Relaxed structures: LiAg3Br4

In LiAg3Br4, one Li atom in 4 was replaced by Zn, Cd or Pb. All runs used one cell of 32 atoms, in which the atoms and the lattice relaxed.

LiAg3Br4 (I-42m), relaxed in r2SCAN (VASP):
{"group": "I-42m", "cell": {"a": 6.146, "c": 12.219}, "sites": [["Ag", "2b", 0, 0, 0.5], ["Ag", "4d", 0, 0.5, 0.25], ["Br", "8i", 0.2372, 0.2372, 0.119], ["Li", "2a", 0, 0, 0]]}

LiAg3Br4 (I-42m), relaxed in PBEsol (VASP):
{"group": "I-42m", "cell": {"a": 6.06, "c": 12.074}, "sites": [["Ag", "2b", 0, 0, 0.5], ["Ag", "4d", 0, 0.5, 0.25], ["Br", "8i", 0.2404, 0.2404, 0.1205], ["Li", "2a", 0, 0, 0]]}

Zn substituting for Li in LiAg3Br4 (I-42m), 1 in 4, relaxed in r2SCAN (VASP):
{"group": "I-4m2", "cell": {"a": 8.745, "c": 24.378}, "sites": [["Ag", "4e", 0, 0, 0.2527], ["Ag", "4f", 0, 0.5, 0.0004], ["Ag", "16j", 0.2434, 0.2517, 0.6262], ["Br", "8i", 0, 0.2307, 0.0594], ["Br", "8i", 0, 0.238, 0.5584], ["Br", "8i", 0, 0.2609, 0.8084], ["Br", "8i", 0, 0.2652, 0.3103], ["Li", "2b", 0, 0, 0.5], ["Li", "2c", 0, 0.5, 0.25], ["Li", "2d", 0, 0.5, 0.75], ["Zn", "2a", 0, 0, 0]]}

Zn substituting for Li in LiAg3Br4 (I-42m), 1 in 4, relaxed in PBEsol (VASP):
{"group": "I-4m2", "cell": {"a": 8.605, "c": 24.134}, "sites": [["Ag", "4e", 0, 0, 0.252], ["Ag", "4f", 0, 0.5, 0.0002], ["Ag", "16j", 0.2453, 0.2513, 0.6259], ["Br", "8i", 0, 0.2351, 0.06], ["Br", "8i", 0, 0.2409, 0.5594], ["Br", "8i", 0, 0.2581, 0.8094], ["Br", "8i", 0, 0.2615, 0.3109], ["Li", "2b", 0, 0, 0.5], ["Li", "2c", 0, 0.5, 0.25], ["Li", "2d", 0, 0.5, 0.75], ["Zn", "2a", 0, 0, 0]]}

Cd substituting for Li in LiAg3Br4 (I-42m), 1 in 4, relaxed in r2SCAN (VASP):
{"group": "I-4m2", "cell": {"a": 8.736, "c": 24.786}, "sites": [["Ag", "4e", 0, 0, 0.2427], ["Ag", "4f", 0, 0.5, 0.5029], ["Ag", "16j", 0.2406, 0.2425, 0.6279], ["Br", "8i", 0, 0.2362, 0.5593], ["Br", "8i", 0, 0.2552, 0.0661], ["Br", "8i", 0, 0.2565, 0.3053], ["Br", "8i", 0, 0.2681, 0.8113], ["Cd", "2a", 0, 0, 0], ["Li", "2b", 0, 0, 0.5], ["Li", "2c", 0, 0.5, 0.25], ["Li", "2d", 0, 0.5, 0.75]]}

Cd substituting for Li in LiAg3Br4 (I-42m), 1 in 4, relaxed in PBEsol (VASP):
{"group": "I-4m2", "cell": {"a": 8.618, "c": 24.421}, "sites": [["Ag", "4e", 0, 0, 0.2452], ["Ag", "4f", 0, 0.5, 0.5023], ["Ag", "16j", 0.2419, 0.245, 0.6275], ["Br", "8i", 0, 0.2398, 0.5602], ["Br", "8i", 0, 0.2552, 0.3071], ["Br", "8i", 0, 0.2561, 0.0659], ["Br", "8i", 0, 0.2632, 0.8114], ["Cd", "2a", 0, 0, 0], ["Li", "2b", 0, 0, 0.5], ["Li", "2c", 0, 0.5, 0.25], ["Li", "2d", 0, 0.5, 0.75]]}

Pb substituting for Li in LiAg3Br4 (I-42m), 1 in 4, relaxed in r2SCAN (VASP):
{"group": "I-4m2", "cell": {"a": 8.421, "c": 26.336}, "sites": [["Ag", "4e", 0, 0, 0.2385], ["Ag", "4f", 0, 0.5, 0.0197], ["Ag", "16j", 0.1926, 0.2357, 0.6294], ["Br", "8i", 0, 0.2474, 0.0821], ["Br", "8i", 0, 0.2507, 0.3046], ["Br", "8i", 0, 0.2546, 0.5492], ["Br", "8i", 0, 0.2743, 0.8121], ["Li", "2b", 0, 0, 0.5], ["Li", "2c", 0, 0.5, 0.25], ["Li", "2d", 0, 0.5, 0.75], ["Pb", "2a", 0, 0, 0]]}

Pb substituting for Li in LiAg3Br4 (I-42m), 1 in 4, relaxed in PBEsol (VASP) (doubtful: it relaxed to a cell whose proportions differ from the given one's by over 8%):
{"group": "I-4m2", "cell": {"a": 8.615, "c": 24.812}, "sites": [["Ag", "4e", 0, 0, 0.2425], ["Ag", "4f", 0, 0.5, 0.5005], ["Ag", "16j", 0.23, 0.2422, 0.6296], ["Br", "8i", 0, 0.2411, 0.5584], ["Br", "8i", 0, 0.2524, 0.3054], ["Br", "8i", 0, 0.2658, 0.8118], ["Br", "8i", 0, 0.2693, 0.0731], ["Li", "2b", 0, 0, 0.5], ["Li", "2c", 0, 0.5, 0.25], ["Li", "2d", 0, 0.5, 0.75], ["Pb", "2a", 0, 0, 0]]}
